Relaxed structures: CuAsS

Films of CuAsS with (010) faces were cut to different thicknesses. Each has the bulk's composition, and bare surfaces. The in-plane lattice was held at the bulk's, and all atoms relaxed.

The (010) surface of CuAsS (Pnma), 3.8 Å film, relaxed in r2SCAN (VASP):
12
Lattice="5.4107 0 0 0 11.3385 0 0 0 14.8824" pbc="T T F"
S 0.782 1.646 6.403
S 1.923 7.315 6.403
As 0.684 5.449 6.494
As 2.022 11.119 6.494
Cu 1.852 3.432 7.148
Cu 0.853 9.102 7.148
Cu 4.557 2.237 7.734
Cu 3.559 7.906 7.734
As 3.389 0.22 8.388
As 4.727 5.889 8.388
S 3.488 4.024 8.48
S 4.628 9.693 8.48

The (010) surface of CuAsS (Pnma), 5.6 Å film, relaxed in r2SCAN (VASP):
18
Lattice="5.4107 0 0 0 11.3385 0 0 0 16.7648" pbc="T T F"
S 0.908 1.742 6.353
S 1.798 7.412 6.353
Cu 1.969 3.462 7.082
As 0.827 5.55 7.067
Cu 0.736 9.132 7.082
As 1.878 11.22 7.067
As 3.868 0.393 8.382
Cu 5.352 2.353 8.382
S 3.705 3.849 8.382
As 4.248 6.062 8.382
Cu 2.764 8.022 8.382
S 4.411 9.519 8.382
Cu 1.969 3.462 9.683
As 0.827 5.55 9.698
Cu 0.736 9.132 9.683
As 1.878 11.22 9.698
S 0.908 1.742 10.412
S 1.798 7.412 10.412

The (010) surface of CuAsS (Pnma), 7.5 Å film, relaxed in r2SCAN (VASP):
24
Lattice="5.4107 0 0 0 11.3385 0 0 0 18.6472" pbc="T T F"
S 0.753 1.717 6.44
As 0.676 5.538 6.352
S 1.952 7.386 6.44
As 2.029 11.207 6.352
Cu 1.848 3.55 7.041
Cu 0.858 9.219 7.041
As 3.459 0.175 8.279
S 3.641 3.798 8.306
As 4.657 5.844 8.279
S 4.475 9.467 8.306
Cu 5.118 1.93 8.425
Cu 2.998 7.599 8.425
Cu 2.413 3.739 10.222
Cu 0.292 9.408 10.222
S 0.936 1.871 10.341
S 1.769 7.541 10.341
As 0.754 5.494 10.368
As 1.951 11.164 10.368
Cu 4.553 2.12 11.606
Cu 3.563 7.789 11.606
S 3.459 3.952 12.207
S 4.657 9.621 12.207
As 3.381 0.131 12.295
As 4.735 5.8 12.295
